Relaxed structures: LaSc4

A uniaxial stress strained LaSc4 along [001]. Positive strain is tensile. The atoms and the rest of the lattice relaxed, so that the only stress is the imposed one.

LaSc4 (I4/mmm), relaxed in LDA (CP2K):
{"group": "I4/mmm", "cell": {"a": 3.285, "c": 23.195}, "sites": [["La", "2a", 0, 0, 0], ["Sc", "4e", 0, 0, 0.2037], ["Sc", "4e", 0, 0, 0.3897]]}

LaSc4 (I4/mmm), -1.2% uniaxial strain along [001], relaxed in PBEsol (our DFT code):
{"group": "I4/mmm", "cell": {"a": 3.323, "c": 23.196}, "sites": [["La", "2a", 0, 0, 0], ["Sc", "4e", 0, 0, 0.2031], ["Sc", "4e", 0, 0, 0.3912]]}

LaSc4 (I4/mmm), -1.2% uniaxial strain along [001], relaxed in LDA (CP2K):
{"group": "I4/mmm", "cell": {"a": 3.3, "c": 22.935}, "sites": [["La", "2a", 0, 0, 0], ["Sc", "4e", 0, 0, 0.2037], ["Sc", "4e", 0, 0, 0.3898]]}

LaSc4 (I4/mmm), +1.2% uniaxial strain along [001], relaxed in PBEsol (our DFT code):
{"group": "I4/mmm", "cell": {"a": 3.289, "c": 23.76}, "sites": [["La", "2a", 0, 0, 0], ["Sc", "4e", 0, 0, 0.203], ["Sc", "4e", 0, 0, 0.391]]}

LaSc4 (I4/mmm), +1.2% uniaxial strain along [001], relaxed in LDA (CP2K):
{"group": "I4/mmm", "cell": {"a": 3.267, "c": 23.492}, "sites": [["La", "2a", 0, 0, 0], ["Sc", "4e", 0, 0, 0.2036], ["Sc", "4e", 0, 0, 0.3896]]}

LaSc4 (I4/mmm), +2.4% uniaxial strain along [001], relaxed in PBEsol (our DFT code):
{"group": "I4/mmm", "cell": {"a": 3.274, "c": 24.041}, "sites": [["La", "2a", 0, 0, 0], ["Sc", "4e", 0, 0, 0.203], ["Sc", "4e", 0, 0, 0.3908]]}

LaSc4 (I4/mmm), +2.4% uniaxial strain along [001], relaxed in LDA (CP2K):
{"group": "I4/mmm", "cell": {"a": 3.252, "c": 23.771}, "sites": [["La", "2a", 0, 0, 0], ["Sc", "4e", 0, 0, 0.2035], ["Sc", "4e", 0, 0, 0.3896]]}

LaSc4 (I4/mmm), +2.4% uniaxial strain along [001], other dimensions held, relaxed in PBEsol (our DFT code):
{"group": "I4/mmm", "cell": {"a": 3.306, "c": 24.041}, "sites": [["La", "2a", 0, 0, 0], ["Sc", "4e", 0, 0, 0.203], ["Sc", "4e", 0, 0, 0.3907]]}

LaSc4 (I4/mmm), +2.4% uniaxial strain along [001], other dimensions held, relaxed in LDA (CP2K):
{"group": "I4/mmm", "cell": {"a": 3.282, "c": 23.771}, "sites": [["La", "2a", 0, 0, 0], ["Sc", "4e", 0, 0, 0.2035], ["Sc", "4e", 0, 0, 0.3894]]}
